Cubic Ba2PtNiZn6 from first principles

The starting structure is a calculated one from the Alexandria database (agm004926123).

We optimised the atoms and lattice with plane-wave r2SCAN in VASP, keeping the symmetry. For comparison we relaxed it with PBEsol (GPAW) and the machine-learned potential SevenNet-l3i5.

Computing times, on virtual CPUs of a shared Intel Xeon server
Method | k-points | One run
r2SCAN (VASP) | 6×6×6 | not given
r2SCAN (GPAW) | 6×6×6 | 4.5 min on 8 CPUs
PBEsol (GPAW) | 6×6×6 | 3.7 min on 4 CPUs
TASK (VASP) | 6×6×6 | not given
HSE06 (VASP) | 3×3×3 | not given
HSE03 (VASP) | 3×3×3 | not given
SevenNet-l3i5 | n/a | under 1 s on 1 CPU
PBEsol+DMFT (w2dynamics) | 8×8×8 | not given
One run is the wall time to compute the 10-atom cell from scratch, at fixed geometry with those k-points, plus any analysis of its bands, orbitals and charges, which differs between methods. DMFT's k-points and times are for primitive cells, which can have fewer atoms, and one run covers its bands and all the iterations of its loop.

A machine-learned potential finds that this structure, once disturbed, distorts and gains at least 29 meV per atom. The properties listed below are for a state with no moment on Ni.

Method | Formation energy (eV/atom) | Volume per atom (Å³)
r2SCAN | −0.367 | 22.15
PBEsol | −0.282 | 21.68
SevenNet-l3i5 | −0.290 | 22.94

It has no band gap in r2SCAN. Dynamical mean-field theory (PBEsol+DMFT in w2dynamics; U = 8.5 eV and J = 0.93 eV on Ni d) describes the paramagnet at 600 K. Such results depend on U and J. The paramagnet is a Fermi liquid. It has a mass enhancement of 1.0 and no large unscreened d moment.

At 0 K, SevenNet-l3i5 finds it unstable, with imaginary vibration at the zone centre (down to 56i cm⁻¹).

The crystal is cubic (Fm-3m). Its primitive cell in POSCAR format:
Ba2PtNiZn6
1.0
0 4.8022 4.8022
4.8022 0 4.8022
4.8022 4.8022 0
Ni Zn Ba Pt
1 6 2 1
Direct
0 0 0
0.7584 0.2416 0.2416
0.2416 0.7584 0.7584
0.2416 0.7584 0.2416
0.7584 0.2416 0.7584
0.2416 0.2416 0.7584
0.7584 0.7584 0.2416
0.25 0.25 0.25
0.75 0.75 0.75
0.5 0.5 0.5